Relaxed structures: InGaAlN3

In InGaAlN3, a fraction x of the Ga atoms was replaced by Sc. Every composition used one cell of 12 atoms with 2 of these sites, and the atoms and the lattice relaxed.

InGaAlN3 (Cm), relaxed in PBEsol (SIESTA):
{"group": "Cm", "cell": {"a": 12.148, "b": 3.273, "c": 7.808, "beta": 105.23}, "sites": [["Al", "2a", 0.3887, 0.5, 0.7753], ["Al", "2a", 0.4418, 0.5, 0.3968], ["Ga", "2a", 0.1062, 0.5, 0.7246], ["Ga", "2a", 0.2809, 0, 0.0495], ["In", "2a", 0.0498, 0.5, 0.1088], ["In", "2a", 0.2244, 0, 0.4515], ["N", "2a", 0.0856, 0, 0.5753], ["N", "2a", 0.1618, 0, 0.171], ["N", "2a", 0.2661, 0.5, 0.8956], ["N", "2a", 0.3341, 0.5, 0.53], ["N", "2a", 0.4221, 0, 0.2557], ["N", "2a", 0.474, 0, 0.8307]]}

In2ScGaAl2N6 (Cm), relaxed in PBE (VASP):
{"group": "Cm", "cell": {"a": 12.268, "b": 3.342, "c": 7.942, "beta": 104.1}, "sites": [["Al", "2a", 0.3864, 0.5, 0.7698], ["Al", "2a", 0.4458, 0.5, 0.4024], ["Ga", "2a", 0.1041, 0.5, 0.7209], ["In", "2a", 0.0508, 0.5, 0.1104], ["In", "2a", 0.2254, 0, 0.4532], ["N", "2a", 0.0848, 0, 0.5776], ["N", "2a", 0.1596, 0, 0.1757], ["N", "2a", 0.2612, 0.5, 0.8792], ["N", "2a", 0.334, 0.5, 0.5287], ["N", "2a", 0.4283, 0, 0.2685], ["N", "2a", 0.4705, 0, 0.8335], ["Sc", "2a", 0.2845, 0, 0.0451]]}

In2ScGaAl2N6 (Cm), relaxed in PBEsol (SIESTA):
{"group": "Cm", "cell": {"a": 12.182, "b": 3.322, "c": 7.89, "beta": 104.06}, "sites": [["Al", "2a", 0.3865, 0.5, 0.7702], ["Al", "2a", 0.4458, 0.5, 0.4014], ["Ga", "2a", 0.104, 0.5, 0.7213], ["In", "2a", 0.0513, 0.5, 0.1103], ["In", "2a", 0.2252, 0, 0.4539], ["N", "2a", 0.0849, 0, 0.5785], ["N", "2a", 0.1603, 0, 0.1756], ["N", "2a", 0.2607, 0.5, 0.8801], ["N", "2a", 0.3334, 0.5, 0.5281], ["N", "2a", 0.4277, 0, 0.2668], ["N", "2a", 0.4709, 0, 0.8339], ["Sc", "2a", 0.2847, 0, 0.0446]]}

InScAlN3 (Cm), relaxed in PBE (VASP):
{"group": "Cm", "cell": {"a": 12.415, "b": 3.393, "c": 7.945, "beta": 102.94}, "sites": [["Al", "2a", 0.3846, 0.5, 0.7743], ["Al", "2a", 0.4453, 0.5, 0.3996], ["In", "2a", 0.0522, 0.5, 0.1135], ["In", "2a", 0.2283, 0, 0.4476], ["N", "2a", 0.0832, 0, 0.5638], ["N", "2a", 0.1591, 0, 0.172], ["N", "2a", 0.2642, 0.5, 0.888], ["N", "2a", 0.3339, 0.5, 0.5312], ["N", "2a", 0.4269, 0, 0.2691], ["N", "2a", 0.464, 0, 0.8398], ["Sc", "2a", 0.1045, 0.5, 0.7197], ["Sc", "2a", 0.2892, 0, 0.0461]]}

InScAlN3 (Cm), relaxed in PBEsol (SIESTA):
{"group": "Cm", "cell": {"a": 12.317, "b": 3.377, "c": 7.886, "beta": 102.76}, "sites": [["Al", "2a", 0.3848, 0.5, 0.7745], ["Al", "2a", 0.4453, 0.5, 0.3984], ["In", "2a", 0.053, 0.5, 0.1138], ["In", "2a", 0.2282, 0, 0.4482], ["N", "2a", 0.0831, 0, 0.5655], ["N", "2a", 0.16, 0, 0.1718], ["N", "2a", 0.2631, 0.5, 0.8886], ["N", "2a", 0.3332, 0.5, 0.5307], ["N", "2a", 0.4263, 0, 0.2676], ["N", "2a", 0.4642, 0, 0.8405], ["Sc", "2a", 0.1044, 0.5, 0.7202], ["Sc", "2a", 0.2897, 0, 0.045]]}
